Tetragonal Pt4Al from first principles

Pt4Al was built from Ni4Al (I4/m) by replacing Ni by Pt.

r2SCAN: meta-GGA DFT (VASP), gave the structure
HSE06: hybrid DFT (VASP), at the r2SCAN geometry
PET-OMat-S: machine-learned potential, relaxed for itself
MS-PBEl: meta-GGA DFT (VASP), relaxed for itself

Computing times, on virtual CPUs of a shared Intel Xeon server
Method | k-points | One run
r2SCAN (VASP) | 12×12×12 | not given
r2SCAN (GPAW) | 12×12×12 | 6 min on 6 CPUs
MS-PBEl (VASP) | 12×12×12 | not given
LAK (VASP) | 12×12×12 | not given
HSE06 (VASP) | 10×10×10 | not given
PET-OMat-S | n/a | under 1 s on 1 CPU
One run is the wall time to compute the 5-atom cell from scratch, at fixed geometry with those k-points, plus any analysis of its bands, orbitals and charges, which differs between methods. HSE06 (VASP) takes its exact exchange from every second k-point along each axis.

HSE06 tends to make a metal's bands too wide and its moments too large, so a GGA is often nearer to measurement. MS-PBEl is a meta-GGA “made simple”, meant for molecules on metals. The density of states is a broadened average over interpolated bands, and can be 20% or more from the value at the Fermi level itself.

Property | Method and value
Formation energy (eV/atom) | r2SCAN gives −0.486, PET-OMat-S gives −0.471, MS-PBEl gives −0.504
Volume per atom (Å³) | r2SCAN gives 15.03, PET-OMat-S gives 15.34, MS-PBEl gives 14.71
Bulk modulus (GPa) | PET-OMat-S gives 218
Density of states at E_F (states/eV per atom) | r2SCAN gives 1.01, HSE06 gives 0.64, MS-PBEl gives 1.07

It has no band gap in r2SCAN, and the states at the Fermi level are mainly Pt d. It has none in HSE06 either.

At 0 K, PET-OMat-S finds no imaginary vibration in a supercell of 40 atoms.

data_Pt4Al
_symmetry_space_group_name_H-M 'I4/m'
_symmetry_Int_Tables_number 87
_cell_length_a 6.148
_cell_length_b 6.148
_cell_length_c 3.975
_cell_angle_alpha 90
_cell_angle_beta 90
_cell_angle_gamma 90
loop_
_atom_site_label
_atom_site_fract_x
_atom_site_fract_y
_atom_site_fract_z
Al1 0 0 0
Pt1 0.1997 0.3953 0